Relaxed structures: MnAsSe4

In MnAsSe4, a fraction x of the Se atoms was replaced by S. Every composition used one cell of 12 atoms with 8 of these sites, and the atoms and the lattice relaxed.

MnAsSe4 (P-1), spin-polarized, relaxed in r2SCAN+rVV10 (VASP):
{"group": "P-1", "cell": {"a": 3.585, "b": 6.274, "c": 6.281, "alpha": 81.27, "beta": 89.99, "gamma": 73.41}, "sites": [["As", "1f", 0.5, 0, 0.5], ["Mn", "1a", 0, 0, 0], ["Se", "2i", 0.1241, 0.7516, 0.3517], ["Se", "2i", 0.3812, 0.2378, 0.1192]]}

MnAsSe4 (P-1), spin-polarized, relaxed in rev-vdW-DF2 (VASP):
{"group": "P-1", "cell": {"a": 3.585, "b": 6.101, "c": 6.337, "alpha": 81.38, "beta": 90.0, "gamma": 72.93}, "sites": [["As", "1f", 0.5, 0, 0.5], ["Mn", "1a", 0, 0, 0], ["Se", "2i", 0.128, 0.7438, 0.3445], ["Se", "2i", 0.3789, 0.2423, 0.1181]]}

Mn2As2Se5S3 (P1), spin-polarized, relaxed in rev-vdW-DF2 (VASP):
12
Lattice="-5.8112 1.7234 0.1051 0.0337 7.0185 0.0029 0.8925 -3.5075 -6.1199" pbc="T T T"
Mn 0.876 0.04 -6.111
Mn 0.896 3.474 -6.112
Se -0.667 -1.739 -5.384
S -0.487 1.752 -5.355
Se -3.696 1.711 -3.909
S -3.88 5.23 -3.937
As 0.431 -1.747 -3.063
As -5.337 3.483 -2.969
S -1.025 -0.01 -2.083
Se -1.202 3.53 -2.115
Se -4.295 3.483 -0.612
Se -4.221 6.969 -0.646

MnAsSe2S2 (P-1), spin-polarized, relaxed in rev-vdW-DF2 (VASP):
{"group": "P-1", "cell": {"a": 6.021, "b": 6.956, "c": 7.051, "alpha": 60.53, "beta": 74.64, "gamma": 74.3}, "sites": [["As", "1b", 0, 0, 0.5], ["As", "1g", 0, 0.5, 0.5], ["Mn", "1a", 0, 0, 0], ["Mn", "1c", 0, 0.5, 0], ["S", "2i", 0.2176, 0.1371, 0.1208], ["S", "2i", 0.2305, 0.6153, 0.6565], ["Se", "2i", 0.2547, 0.6317, 0.12], ["Se", "2i", 0.2664, 0.1139, 0.6512]]}

MnAsSeS3 (P-1), spin-polarized, relaxed in rev-vdW-DF2 (VASP):
{"group": "P-1", "cell": {"a": 6.026, "b": 6.867, "c": 6.951, "alpha": 60.42, "beta": 73.64, "gamma": 74.03}, "sites": [["As", "1b", 0, 0, 0.5], ["As", "1g", 0, 0.5, 0.5], ["Mn", "1a", 0, 0, 0], ["Mn", "1c", 0, 0.5, 0], ["S", "2i", 0.2225, 0.1374, 0.1176], ["S", "2i", 0.2348, 0.6162, 0.6513], ["S", "2i", 0.2359, 0.1187, 0.6514], ["Se", "2i", 0.2582, 0.6303, 0.1154]]}

MnAsS4 (C2/m), spin-polarized, relaxed in rev-vdW-DF2 (VASP):
{"group": "C2/m", "cell": {"a": 11.38, "b": 3.388, "c": 5.961, "beta": 100.1}, "sites": [["As", "2d", 0, 0.5, 0.5], ["Mn", "2a", 0, 0, 0], ["S", "4i", 0.1155, 0.5, 0.8807], ["S", "4i", 0.1214, 0, 0.3515]]}
